Relaxed structures: WMoSe4

In WMoSe4, every W atom was replaced by Ti, Hf or Re. Each began in the structure of WMoSe4, and the atoms and the lattice relaxed within its symmetry.

TiMoSe4 (P-3m1), relaxed in PBE+D3(BJ) (GPAW):
{"group": "P-3m1", "cell": {"a": 3.355, "c": 24.972}, "sites": [["Mo", "2d", "1/3", "2/3", 0.3746], ["Se", "2d", "1/3", "2/3", 0.0593], ["Se", "2d", "1/3", "2/3", 0.1906], ["Se", "2d", "1/3", "2/3", 0.5596], ["Se", "2d", "1/3", "2/3", 0.6913], ["Ti", "2d", "1/3", "2/3", 0.8752]]}

HfMoSe4 (P-3m1), relaxed in PBE+D3(BJ) (GPAW):
{"group": "P-3m1", "cell": {"a": 3.457, "c": 25.353}, "sites": [["Hf", "2d", "1/3", "2/3", 0.8722], ["Mo", "2d", "1/3", "2/3", 0.3777], ["Se", "2d", "1/3", "2/3", 0.0597], ["Se", "2d", "1/3", "2/3", 0.1964], ["Se", "2d", "1/3", "2/3", 0.5588], ["Se", "2d", "1/3", "2/3", 0.686]]}

TiMoSe4 (P-3m1), held on the lattice of WMoSe4, relaxed in PBE+D3(BJ) (GPAW) (doubtful):
{"group": "P-3m1", "cell": {"a": 3.28, "c": 25.485}, "sites": [["Mo", "2d", "1/3", "2/3", 0.3749], ["Se", "2d", "1/3", "2/3", 0.0598], ["Se", "2d", "1/3", "2/3", 0.1906], ["Se", "2d", "1/3", "2/3", 0.5595], ["Se", "2d", "1/3", "2/3", 0.6908], ["Ti", "2d", "1/3", "2/3", 0.8749]]}
